Relaxed structures: B2NP

A uniaxial stress strained B2NP along [0001]. Positive strain is tensile. Indices refer to the conventional cell of the ordered crystal (R3m). The atoms and the rest of the lattice relaxed, so that the only stress is the imposed one.

B2NP (R3m), +0.8% uniaxial strain along [0001], relaxed in PBEsol (VASP):
{"group": "R3m", "cell": {"a": 2.89, "c": 14.53}, "sites": [["B", "3a", 0, 0, 0.5107], ["B", "3a", 0, 0, 0.9867], ["N", "3a", 0, 0, 0.8778], ["P", "3a", 0, 0, 0.3748]]}

B2NP (R3m), +1.6% uniaxial strain along [0001], relaxed in PBEsol (VASP):
{"group": "R3m", "cell": {"a": 2.886, "c": 14.645}, "sites": [["B", "3a", 0, 0, 0.0135], ["B", "3a", 0, 0, 0.4892], ["N", "3a", 0, 0, 0.1221], ["P", "3a", 0, 0, 0.6252]]}

B2NP (R3m), +2.4% uniaxial strain along [0001], relaxed in PBEsol (VASP):
{"group": "R3m", "cell": {"a": 2.883, "c": 14.761}, "sites": [["B", "3a", 0, 0, 0.0137], ["B", "3a", 0, 0, 0.4891], ["N", "3a", 0, 0, 0.1219], ["P", "3a", 0, 0, 0.6253]]}

B2NP (R3m), +2.4% uniaxial strain along [0001], other dimensions held, relaxed in PBEsol (VASP):
{"group": "R3m", "cell": {"a": 2.893, "c": 14.761}, "sites": [["B", "3a", 0, 0, 0.5108], ["B", "3a", 0, 0, 0.9864], ["N", "3a", 0, 0, 0.8781], ["P", "3a", 0, 0, 0.3746]]}
